InB5N4As2 (Cm)

InB5N4As2 was derived from AlB5N4P2 (Cm; itself made from BN by substitution) by replacing Al by In, then replacing P by As.

Method
rev-vdW-DF2: plane-wave DFT (VASP), gave the structure

Computing times, on virtual CPUs of a shared server
Method | k-points | One run
rev-vdW-DF2 (VASP) | 11×11×11 | 3.3 min on 12 CPUs
One run is the wall time to compute the 12-atom cell from scratch, at fixed geometry with those k-points, plus any analysis of its bands, orbitals and charges, which differs between methods.

An atom moved by 0.9 Å as the cell relaxed, so its bonds may not be those that it was built with. A machine-learned potential finds that this structure, once disturbed, distorts and gains at least 279 meV per atom. The density of states is a broadened average over interpolated bands, and can be 20% or more from the value at the Fermi level itself. The orbitals' densities at the program's own Fermi level add up to more than the rev-vdW-DF2 density of states. Two such values in three are over 10% too low, and some by half. A review of the runs doubts the volume per atom, formation energy and density of states, as the cell's symmetry or starting geometry may have kept it from a lower structure.

Structure
The crystal is monoclinic (Cm). Its primitive cell in extended XYZ format, in Å:
12
Lattice="0 -2.8878 0 -7.647 1.4439 0.3374 -2.0523 1.4439 -7.366" pbc="T T T"
B -7.91 1.444 -4.991
B -7.317 1.444 -1.506
B -4.568 0 -1.679
B -2.42 -1.444 -5.491
B -1.65 -1.444 -2.37
N -6.512 1.444 -4.951
N -3.076 0 -5.56
N -1.042 0 -2.259
N -8.633 0 -4.989
In -5.121 0 -5.166
As -6.287 0 -0.735
As -3.659 -1.444 -2.473

Properties
Property | rev-vdW-DF2
Formation energy (eV/atom) | 0.019
Volume per atom (Å³) | 13.72
Density of states within 0.4 eV of E_F (states/eV per atom) | 0.10

It has no band gap in rev-vdW-DF2, and the states at the Fermi level are mainly B p and As p. The tight-binding model GFN1-xTB has no result, as it relaxes the crystal to another structure.